Relaxed structures: Ti3AlC2

A uniaxial stress strained Ti3AlC2 along [0001]. Positive strain is tensile. The atoms and the rest of the lattice relaxed, so that the only stress is the imposed one.

Ti3AlC2 (P63/mmc), -1.5% uniaxial strain along [0001], relaxed in PBEsol (Quantum ESPRESSO):
{"group": "P6_3/mmc", "cell": {"a": 3.059, "c": 18.225}, "sites": [["Al", "2b", 0, 0, 0.25], ["C", "4f", "1/3", "2/3", 0.5696], ["Ti", "2a", 0, 0, 0], ["Ti", "4f", "1/3", "2/3", 0.1277]]}

Ti3AlC2 (P63/mmc), +1.5% uniaxial strain along [0001], relaxed in PBEsol (Quantum ESPRESSO):
{"group": "P6_3/mmc", "cell": {"a": 3.044, "c": 18.78}, "sites": [["Al", "2b", 0, 0, 0.25], ["C", "4f", "1/3", "2/3", 0.5687], ["Ti", "2a", 0, 0, 0], ["Ti", "4f", "1/3", "2/3", 0.1261]]}

Ti3AlC2 (P63/mmc), +3% uniaxial strain along [0001], relaxed in PBEsol (Quantum ESPRESSO):
{"group": "P6_3/mmc", "cell": {"a": 3.038, "c": 19.057}, "sites": [["Al", "2b", 0, 0, 0.25], ["C", "4f", "1/3", "2/3", 0.5683], ["Ti", "2a", 0, 0, 0], ["Ti", "4f", "1/3", "2/3", 0.1253]]}

Ti3AlC2 (P63/mmc), +3% uniaxial strain along [0001], other dimensions held, relaxed in PBEsol (Quantum ESPRESSO):
{"group": "P6_3/mmc", "cell": {"a": 3.051, "c": 19.057}, "sites": [["Al", "2b", 0, 0, 0.25], ["C", "4f", "1/3", "2/3", 0.5683], ["Ti", "2a", 0, 0, 0], ["Ti", "4f", "1/3", "2/3", 0.125]]}
